Relaxed structures: Ca8Ta8SO27

A second S atom was put on O sites at different distances from the first, in S-doped Ca2Ta2O7. All runs used one cell of 44 atoms, in which the atoms and the lattice relaxed.

Ca8Ta8SO27 (Pmm2), relaxed in HSE06:
{"group": "Pmm2", "cell": {"a": 7.36, "b": 7.59, "c": 10.432}, "sites": [["Ca", "2e", 0.2549, 0, 0.38], ["Ca", "2f", 0.2648, 0.5, 0.8503], ["Ca", "2g", 0, 0.2485, 0.6222], ["Ca", "2h", 0.5, 0.2512, 0.1208], ["O", "1a", 0, 0, 0.2153], ["O", "1a", 0, 0, 0.5018], ["O", "1a", 0, 0, 0.8071], ["O", "1b", 0, 0.5, 0.44], ["O", "1b", 0, 0.5, 0.7329], ["O", "1c", 0.5, 0, 0.2483], ["O", "1c", 0.5, 0, 0.5607], ["O", "1c", 0.5, 0, 0.9369], ["O", "1d", 0.5, 0.5, 0.3086], ["O", "1d", 0.5, 0.5, 0.6863], ["O", "1d", 0.5, 0.5, 0.9929], ["O", "4i", 0.1913, 0.311, 0.253], ["O", "4i", 0.1925, 0.1722, 0.0105], ["O", "4i", 0.3088, 0.1936, 0.7525], ["O", "4i", 0.309, 0.3099, 0.5011], ["S", "1b", 0, 0.5, 0.0244], ["Ta", "2e", 0.2483, 0, 0.8779], ["Ta", "2f", 0.2504, 0.5, 0.3761], ["Ta", "2g", 0, 0.2319, 0.1351], ["Ta", "2h", 0.5, 0.2478, 0.6256]]}

Ca8Ta8SO27 (Pmm2), relaxed in PBEsol:
{"group": "Pmm2", "cell": {"a": 7.346, "b": 7.568, "c": 10.409}, "sites": [["Ca", "2e", 0.2545, 0, 0.3797], ["Ca", "2f", 0.2653, 0.5, 0.85], ["Ca", "2g", 0, 0.2488, 0.6219], ["Ca", "2h", 0.5, 0.2508, 0.1206], ["O", "1a", 0, 0, 0.2176], ["O", "1a", 0, 0, 0.5019], ["O", "1a", 0, 0, 0.8051], ["O", "1b", 0, 0.5, 0.4417], ["O", "1b", 0, 0.5, 0.7337], ["O", "1c", 0.5, 0, 0.2481], ["O", "1c", 0.5, 0, 0.56], ["O", "1c", 0.5, 0, 0.9373], ["O", "1d", 0.5, 0.5, 0.3078], ["O", "1d", 0.5, 0.5, 0.6864], ["O", "1d", 0.5, 0.5, 0.993], ["O", "4i", 0.1923, 0.3103, 0.2531], ["O", "4i", 0.1937, 0.1726, 0.0109], ["O", "4i", 0.3077, 0.3087, 0.5013], ["O", "4i", 0.3078, 0.1953, 0.7531], ["S", "1b", 0, 0.5, 0.024], ["Ta", "2e", 0.2483, 0, 0.8771], ["Ta", "2f", 0.2503, 0.5, 0.3758], ["Ta", "2g", 0, 0.2316, 0.1347], ["Ta", "2h", 0.5, 0.2479, 0.6253]]}

Ca8Ta8SO27 (Pmm2), relaxed in r2SCAN:
{"group": "Pmm2", "cell": {"a": 7.362, "b": 7.588, "c": 10.435}, "sites": [["Ca", "2e", 0.2547, 0, 0.3798], ["Ca", "2f", 0.265, 0.5, 0.8501], ["Ca", "2g", 0, 0.2484, 0.6222], ["Ca", "2h", 0.5, 0.2511, 0.121], ["O", "1a", 0, 0, 0.2163], ["O", "1a", 0, 0, 0.5018], ["O", "1a", 0, 0, 0.806], ["O", "1b", 0, 0.5, 0.4408], ["O", "1b", 0, 0.5, 0.7332], ["O", "1c", 0.5, 0, 0.2481], ["O", "1c", 0.5, 0, 0.5602], ["O", "1c", 0.5, 0, 0.9372], ["O", "1d", 0.5, 0.5, 0.3079], ["O", "1d", 0.5, 0.5, 0.6862], ["O", "1d", 0.5, 0.5, 0.9931], ["O", "4i", 0.1921, 0.3101, 0.2532], ["O", "4i", 0.1932, 0.1724, 0.0107], ["O", "4i", 0.3082, 0.1945, 0.7526], ["O", "4i", 0.3083, 0.3092, 0.5011], ["S", "1b", 0, 0.5, 0.0249], ["Ta", "2e", 0.2483, 0, 0.8775], ["Ta", "2f", 0.2503, 0.5, 0.3759], ["Ta", "2g", 0, 0.2317, 0.1349], ["Ta", "2h", 0.5, 0.2479, 0.6253]]}

Ca4Ta4SO13 (P1), close pair, relaxed in HSE06:
44
Lattice="0.0612 5.1937 -5.2752 -0.1079 5.3657 5.4493 10.5632 -0.044 -0.1667" pbc="T T T"
O 5.367 5.159 -5.331
Ta 9.102 4.027 -3.992
Ta 1.479 6.372 -4.026
Ca 6.548 6.538 -3.94
O 0.1 5.156 -3.337
O 5.937 2.565 -2.668
O 9.758 2.751 -2.602
O 7.857 4.722 -2.643
O 2.684 5.812 -2.616
O 4.687 7.834 -2.642
O 7.769 7.884 -2.626
O 5.273 5.22 -1.996
Ta 9.292 1.319 -1.457
Ca 1.232 3.819 -1.36
Ta 6.57 3.871 -1.373
Ca 9.069 6.452 -1.344
Ta 3.961 6.562 -1.286
Ca 6.568 9.202 -1.239
O 7.935 2.648 -0.67
O 2.739 7.953 -0.703
O 8.487 0.069 -0.094
O 0.159 1.853 -0.118
O 10.496 5.077 -0.143
O 5.29 3.242 -0.004
O 3.268 5.263 0.028
O 7.224 5.296 0.018
O 5.24 7.253 0.057
S -0.01 8.3 0.24
O 2.684 2.623 0.657
O 7.719 8.04 0.776
Ca 8.926 4.067 1.213
Ta 3.984 3.908 1.3
Ca 1.421 6.343 1.344
Ta 6.554 6.568 1.355
Ca 3.943 9.174 1.422
O 5.265 5.268 2.061
S 0.287 2.732 2.577
O 2.685 4.723 2.625
O 7.908 5.918 2.646
O 2.581 7.884 2.735
O 0.057 5.495 3.432
Ta 1.441 4.235 3.995
Ca 3.978 6.675 4.032
O 2.175 5.361 5.387

Ca4Ta4SO13 (P1), close pair, relaxed in PBEsol:
44
Lattice="0.0602 5.1826 -5.2597 -0.1033 5.3456 5.4248 10.5434 -0.0403 -0.1609" pbc="T T T"
O 5.354 5.145 -5.316
Ta 9.076 4.017 -3.991
Ta 1.459 6.369 -3.995
Ca 6.535 6.516 -3.931
O 0.081 5.152 -3.319
O 5.927 2.547 -2.667
O 9.736 2.754 -2.593
O 7.838 4.727 -2.643
O 2.669 5.79 -2.594
O 4.697 7.806 -2.636
O 7.76 7.86 -2.624
O 5.256 5.201 -2.009
Ta 9.281 1.31 -1.456
Ca 4.081 1.315 -1.408
Ca 1.215 3.801 -1.362
Ta 6.571 3.866 -1.362
Ca 9.049 6.44 -1.336
Ta 3.961 6.535 -1.286
Ca 6.551 9.171 -1.242
O 7.924 2.645 -0.66
O 2.746 7.942 -0.697
O 8.451 0.074 -0.103
O 0.155 1.868 -0.111
O 10.475 5.068 -0.14
O 2.299 0.015 -0.047
O 5.278 3.214 -0.016
O 3.258 5.254 0.037
O 7.21 5.273 0.001
O 5.234 7.241 0.052
S 0.007 8.268 0.241
O 2.669 2.621 0.655
O 7.716 8.007 0.742
Ca 8.9 4.049 1.194
Ta 3.98 3.892 1.294
Ca 1.428 6.308 1.342
Ta 6.539 6.554 1.36
Ca 3.934 9.154 1.417
O 5.264 5.245 2.066
S 0.28 2.747 2.577
O 2.697 4.717 2.62
O 7.913 5.881 2.616
O 2.576 7.859 2.722
O 0.076 5.494 3.41
Ta 1.458 4.224 3.997

Ca4Ta4SO13 (Pmm2), middle pair, relaxed in HSE06:
{"group": "Pmm2", "cell": {"a": 7.392, "b": 7.656, "c": 10.511}, "sites": [["Ca", "2e", 0.2512, 0, 0.386], ["Ca", "2f", 0.2472, 0.5, 0.829], ["Ca", "2g", 0, 0.2457, 0.6156], ["Ca", "2h", 0.5, 0.2278, 0.1381], ["O", "1a", 0, 0, 0.2144], ["O", "1a", 0, 0, 0.5025], ["O", "1a", 0, 0, 0.81], ["O", "1b", 0, 0.5, 0.4393], ["O", "1b", 0, 0.5, 0.7169], ["O", "1c", 0.5, 0, 0.2641], ["O", "1c", 0.5, 0, 0.5619], ["O", "1c", 0.5, 0, 0.9403], ["O", "1d", 0.5, 0.5, 0.3174], ["O", "1d", 0.5, 0.5, 0.6807], ["O", "4i", 0.1894, 0.1672, 0.0122], ["O", "4i", 0.191, 0.3111, 0.2541], ["O", "4i", 0.3076, 0.3088, 0.5017], ["O", "4i", 0.3084, 0.1917, 0.7514], ["S", "1b", 0, 0.5, 0.0213], ["S", "1d", 0.5, 0.5, 0.9978], ["Ta", "2e", 0.2494, 0, 0.878], ["Ta", "2f", 0.2487, 0.5, 0.3743], ["Ta", "2g", 0, 0.2313, 0.1328], ["Ta", "2h", 0.5, 0.2476, 0.6239]]}

Ca4Ta4SO13 (Pmm2), middle pair, relaxed in PBEsol:
{"group": "Pmm2", "cell": {"a": 7.377, "b": 7.634, "c": 10.491}, "sites": [["Ca", "2e", 0.251, 0, 0.3856], ["Ca", "2f", 0.2478, 0.5, 0.8283], ["Ca", "2g", 0, 0.2458, 0.6152], ["Ca", "2h", 0.5, 0.2279, 0.138], ["O", "1a", 0, 0, 0.2159], ["O", "1a", 0, 0, 0.5023], ["O", "1a", 0, 0, 0.8083], ["O", "1b", 0, 0.5, 0.4409], ["O", "1b", 0, 0.5, 0.7169], ["O", "1c", 0.5, 0, 0.2641], ["O", "1c", 0.5, 0, 0.5611], ["O", "1c", 0.5, 0, 0.9408], ["O", "1d", 0.5, 0.5, 0.3165], ["O", "1d", 0.5, 0.5, 0.6806], ["O", "4i", 0.1904, 0.1678, 0.0124], ["O", "4i", 0.1922, 0.3105, 0.2541], ["O", "4i", 0.3065, 0.3078, 0.5017], ["O", "4i", 0.3076, 0.1932, 0.7518], ["S", "1b", 0, 0.5, 0.0206], ["S", "1d", 0.5, 0.5, 0.9976], ["Ta", "2e", 0.2492, 0, 0.8779], ["Ta", "2f", 0.2489, 0.5, 0.3749], ["Ta", "2g", 0, 0.2319, 0.1332], ["Ta", "2h", 0.5, 0.2473, 0.6242]]}

Ca4Ta4SO13 (Pmm2), middle pair, relaxed in r2SCAN:
{"group": "Pmm2", "cell": {"a": 7.395, "b": 7.655, "c": 10.516}, "sites": [["Ca", "2e", 0.2509, 0, 0.3856], ["Ca", "2f", 0.2477, 0.5, 0.8285], ["Ca", "2g", 0, 0.2452, 0.6159], ["Ca", "2h", 0.5, 0.2279, 0.1381], ["O", "1a", 0, 0, 0.2151], ["O", "1a", 0, 0, 0.5024], ["O", "1a", 0, 0, 0.809], ["O", "1b", 0, 0.5, 0.4399], ["O", "1b", 0, 0.5, 0.7167], ["O", "1c", 0.5, 0, 0.2642], ["O", "1c", 0.5, 0, 0.5614], ["O", "1c", 0.5, 0, 0.9407], ["O", "1d", 0.5, 0.5, 0.3169], ["O", "1d", 0.5, 0.5, 0.6804], ["O", "4i", 0.19, 0.1674, 0.0124], ["O", "4i", 0.1918, 0.3104, 0.2542], ["O", "4i", 0.3069, 0.3082, 0.5017], ["O", "4i", 0.3079, 0.1925, 0.7515], ["S", "1b", 0, 0.5, 0.0214], ["S", "1d", 0.5, 0.5, 0.9976], ["Ta", "2e", 0.2494, 0, 0.8779], ["Ta", "2f", 0.2488, 0.5, 0.3746], ["Ta", "2g", 0, 0.2316, 0.133], ["Ta", "2h", 0.5, 0.2474, 0.6238]]}

Ca4Ta4SO13 (Pmma), far pair, relaxed in HSE06:
{"group": "Pmma", "cell": {"a": 7.738, "b": 7.381, "c": 10.466}, "sites": [["Ca", "2a", 0, 0, 0], ["Ca", "2d", 0, 0.5, 0.5], ["Ca", "4k", 0.25, 0.2721, 0.78], ["O", "2e", 0.25, 0, 0.1848], ["O", "2e", 0.25, 0, 0.8931], ["O", "2f", 0.25, 0.5, 0.3112], ["O", "2f", 0.25, 0.5, 0.6324], ["O", "2f", 0.25, 0.5, 0.9418], ["O", "8l", 0.0566, 0.3099, 0.1264], ["O", "8l", 0.0788, 0.1923, 0.3825], ["S", "2e", 0.25, 0, 0.6206], ["Ta", "2b", 0, 0.5, 0], ["Ta", "2c", 0, 0, 0.5], ["Ta", "4k", 0.25, 0.2487, 0.2523]]}

Ca4Ta4SO13 (Pmma), far pair, relaxed in PBEsol:
{"group": "Pmma", "cell": {"a": 7.708, "b": 7.371, "c": 10.44}, "sites": [["Ca", "2a", 0, 0, 0], ["Ca", "2d", 0, 0.5, 0.5], ["Ca", "4k", 0.25, 0.2728, 0.7801], ["O", "2e", 0.25, 0, 0.1823], ["O", "2e", 0.25, 0, 0.8918], ["O", "2f", 0.25, 0.5, 0.311], ["O", "2f", 0.25, 0.5, 0.6321], ["O", "2f", 0.25, 0.5, 0.9418], ["O", "8l", 0.0549, 0.3087, 0.1267], ["O", "8l", 0.0783, 0.1935, 0.3827], ["S", "2e", 0.25, 0, 0.6217], ["Ta", "2b", 0, 0.5, 0], ["Ta", "2c", 0, 0, 0.5], ["Ta", "4k", 0.25, 0.2485, 0.2518]]}

Ca4Ta4SO13 (Pmma), far pair, relaxed in r2SCAN:
{"group": "Pmma", "cell": {"a": 7.735, "b": 7.384, "c": 10.471}, "sites": [["Ca", "2a", 0, 0, 0], ["Ca", "2d", 0, 0.5, 0.5], ["Ca", "4k", 0.25, 0.2723, 0.7801], ["O", "2e", 0.25, 0, 0.1836], ["O", "2e", 0.25, 0, 0.8927], ["O", "2f", 0.25, 0.5, 0.3112], ["O", "2f", 0.25, 0.5, 0.6321], ["O", "2f", 0.25, 0.5, 0.942], ["O", "8l", 0.0556, 0.3091, 0.1265], ["O", "8l", 0.0784, 0.1932, 0.3825], ["S", "2e", 0.25, 0, 0.6204], ["Ta", "2b", 0, 0.5, 0], ["Ta", "2c", 0, 0, 0.5], ["Ta", "4k", 0.25, 0.2486, 0.2521]]}
